Relaxed structures: FeCl3

Sheets with different numbers of (0001) layers were taken from layered FeCl3, stacked as in the bulk. Each sheet stands free in vacuum, and its atoms and in-plane lattice relaxed.

FeCl3 (R-3), spin-polarized, not the ground state, relaxed in rVV10:
{"group": "R-3", "cell": {"a": 6.112, "c": 17.212}, "sites": [["Cl", "18f", 0.0007, 0.354, 0.9197], ["Fe", "6c", 0, 0, 0.3339]]}

A sheet of FeCl3 (R-3), 1 layer, spin-polarized, not the ground state, relaxed in rVV10:
8
Lattice="6.1249 0 0 -3.0625 5.3043 0 0 0 15.7644" pbc="T T F"
Cl 2.186 0 6.494
Cl -1.093 1.893 6.494
Cl 1.97 3.411 6.494
Fe 3.062 1.768 7.882
Fe 0 3.536 7.882
Cl 3.939 0 9.271
Cl 1.093 1.893 9.271
Cl -1.97 3.411 9.271

A sheet of FeCl3 (R-3), 2 layers, spin-polarized, not the ground state, relaxed in rVV10:
16
Lattice="6.118 0 0 -3.059 5.2983 0 0 0 21.5011" pbc="T T F"
Cl 2.181 0.002 6.482
Cl 5.026 1.887 6.482
Cl 1.971 3.409 6.482
Fe 3.059 1.766 7.884
Fe 0 3.532 7.86
Cl 1.081 1.878 9.254
Cl -1.973 3.423 9.254
Cl 0.892 5.295 9.254
Cl 1.973 0.109 12.247
Cl 5.037 1.654 12.247
Cl 2.167 3.535 12.247
Fe 0 0 13.641
Fe 3.059 1.766 13.618
Cl 4.147 0.123 15.019
Cl 1.092 1.645 15.019
Cl 3.937 3.53 15.019

A sheet of FeCl3 (R-3), 3 layers, spin-polarized, not the ground state, relaxed in rVV10:
24
Lattice="6.1163 0 0 -3.0581 5.2969 0 0 0 27.2377" pbc="T T F"
Cl 2.179 0.002 6.479
Cl 5.025 1.886 6.479
Cl 1.97 3.408 6.479
Fe 3.058 1.766 7.88
Fe 0 3.531 7.858
Cl 1.08 1.877 9.251
Cl -1.973 3.423 9.251
Cl 0.893 5.294 9.251
Cl 1.971 0.107 12.237
Cl 5.038 1.653 12.237
Cl 2.166 3.537 12.237
Fe 0 0 13.641
Fe 3.058 1.766 13.596
Cl 4.136 0.113 15.001
Cl 1.088 1.658 15.001
Cl 3.95 3.526 15.001
Cl -0.893 1.769 17.987
Cl 1.973 3.64 17.987
Cl -1.08 5.185 17.987
Fe 0 0 19.358
Fe 0 3.531 19.38
Cl 0.879 1.763 20.759
Cl -1.97 3.654 20.759
Cl 1.092 5.176 20.759
